Relaxed structures: Pt4Ag

In Pt4Ag, a fraction x of the Ag atoms was replaced by Au. Every composition used one cell of 10 atoms with 2 of these sites, and the atoms and the lattice relaxed.

Pt8AgAu (P2/m), relaxed in PBEsol (our DFT code):
{"group": "P2/m", "cell": {"a": 4.789, "b": 2.77, "c": 11.662, "beta": 97.87}, "sites": [["Ag", "1e", 0.5, 0.5, 0], ["Au", "1a", 0, 0, 0], ["Pt", "2m", 0.1996, 0, 0.5991], ["Pt", "2m", 0.4006, 0, 0.2043], ["Pt", "2n", 0.0996, 0.5, 0.7963], ["Pt", "2n", 0.3003, 0.5, 0.4024]]}

Pt8AgAu (P2/m), relaxed in OFR2 (VASP):
{"group": "P2/m", "cell": {"a": 4.794, "b": 2.774, "c": 11.7, "beta": 97.85}, "sites": [["Ag", "1e", 0.5, 0.5, 0], ["Au", "1a", 0, 0, 0], ["Pt", "2m", 0.1996, 0, 0.5992], ["Pt", "2m", 0.4006, 0, 0.2042], ["Pt", "2n", 0.0996, 0.5, 0.7964], ["Pt", "2n", 0.3003, 0.5, 0.4025]]}

Pt4Au (C2/m), relaxed in PBEsol (our DFT code):
{"group": "C2/m", "cell": {"a": 4.806, "b": 2.78, "c": 11.631, "beta": 97.89}, "sites": [["Au", "2a", 0, 0, 0], ["Pt", "4i", 0.0979, 0.5, 0.795], ["Pt", "4i", 0.199, 0, 0.5981]]}

Pt4Au (C2/m), relaxed in OFR2 (VASP):
{"group": "C2/m", "cell": {"a": 4.811, "b": 2.786, "c": 11.667, "beta": 97.81}, "sites": [["Au", "2a", 0, 0, 0], ["Pt", "4i", 0.0977, 0.5, 0.7949], ["Pt", "4i", 0.1989, 0, 0.598]]}
